Relaxed structures: Al6AsP2Sb3

Films of Al6AsP2Sb3 with (010) faces were cut to different thicknesses. Each has the bulk's composition, and bare surfaces. Indices refer to the conventional cell of the ordered crystal (Cm). On the hexagonal axes of the simpler crystal in which P and As aren't told apart, (010) is of the type {11-20}. The in-plane lattice was held at the bulk's, and all atoms relaxed.

The (010) surface of Al6AsP2Sb3 (Cm), 6.2 Å film, relaxed in PBEsol (VASP):
12
Lattice="7.1901 0 0 -2.3723 6.7526 0 0 0 17.2482" pbc="T T F"
Sb -2.328 6.686 6.144
P 2.393 3.404 6.521
Al 0.303 2.447 6.917
Al 2.541 5.693 7.026
As 3.429 0.142 8.624
Al 3.253 2.674 8.624
Sb 5.79 3.512 8.624
Al -1.336 6.169 8.624
Al 2.541 5.693 10.222
Al 0.303 2.447 10.331
P 2.393 3.404 10.727
Sb -2.328 6.686 11.104

The (010) surface of Al6AsP2Sb3 (Cm), 12.4 Å film, relaxed in PBEsol (VASP):
24
Lattice="7.1901 0 0 -2.3723 6.7526 0 0 0 23.4473" pbc="T T F"
Sb -2.322 6.671 5.975
P 2.451 3.379 6.684
Al 0.385 2.333 7.002
Al 2.692 5.669 7.191
Al -1.189 6.048 8.32
Sb 5.889 3.446 8.644
As 3.501 0.074 8.71
Al 3.372 2.59 8.706
Sb 7.105 0.031 10.545
P 2.337 3.433 10.735
Al 0.083 2.654 10.767
Al 2.211 5.876 10.77
P 3.523 0.056 12.712
Al 3.397 2.5 12.677
Al -1.103 6.031 12.68
Sb 5.919 3.407 12.902
As 2.315 3.45 14.737
Al 2.186 5.966 14.742
Sb 7.075 0.07 14.803
Al -0.003 2.671 15.127
Al 3.878 2.292 16.256
Al -0.801 5.709 16.445
P 3.637 0.003 16.764
Sb -1.136 3.295 17.472

The (010) surface of Al6AsP2Sb3 (Cm), 18.6 Å film, relaxed in PBEsol (VASP):
36
Lattice="7.1901 0 0 -2.3723 6.7526 0 0 0 29.6465" pbc="T T F"
Sb -2.291 6.642 5.985
P 2.493 3.375 6.722
Al 0.426 2.317 6.962
Al 2.726 5.666 7.238
Al -1.159 6.036 8.337
Sb 5.911 3.431 8.558
Al 3.402 2.58 8.749
As 3.527 0.061 8.775
Sb 7.131 0.011 10.56
Al 0.124 2.635 10.65
P 2.366 3.417 10.785
Al 2.236 5.863 10.843
Al 3.422 2.486 12.746
Sb 5.922 3.39 12.724
Al -1.088 5.997 12.698
P 3.532 0.04 12.806
Sb 7.119 0.003 14.823
Al 0.057 2.599 14.823
As 2.364 3.417 14.823
Al 2.211 5.94 14.823
P 3.532 0.04 16.841
Al 3.422 2.486 16.9
Sb 5.922 3.39 16.922
Al -1.088 5.997 16.948
Al 2.236 5.863 18.803
P 2.366 3.417 18.861
Al 0.124 2.635 18.997
Sb 7.131 0.011 19.086
As 3.527 0.061 20.871
Al 3.402 2.58 20.897
Sb 5.911 3.431 21.089
Al -1.159 6.036 21.31
Al 2.726 5.666 22.409
Al 0.426 2.317 22.684
P 2.493 3.375 22.924
Sb -2.291 6.642 23.662
